Relaxed structures: ScBO3

In ScBO3, every Sc atom was replaced by Al, Ga or In. Each began in the structure of ScBO3, and the atoms and the lattice relaxed within its symmetry.

InBO3 (R-3c), relaxed in PBE (Quantum ESPRESSO):
{"group": "R-3c", "cell": {"a": 4.884, "c": 15.716}, "sites": [["B", "6a", 0, 0, 0.25], ["In", "6b", 0, 0, 0], ["O", "18e", 0, 0.2836, 0.75]]}

GaBO3 (R-3c), held on the lattice of ScBO3, relaxed in PBE (Quantum ESPRESSO):
{"group": "R-3c", "cell": {"a": 4.792, "c": 15.456}, "sites": [["B", "6a", 0, 0, 0.25], ["Ga", "6b", 0, 0, 0], ["O", "18e", 0, 0.2933, 0.25]]}
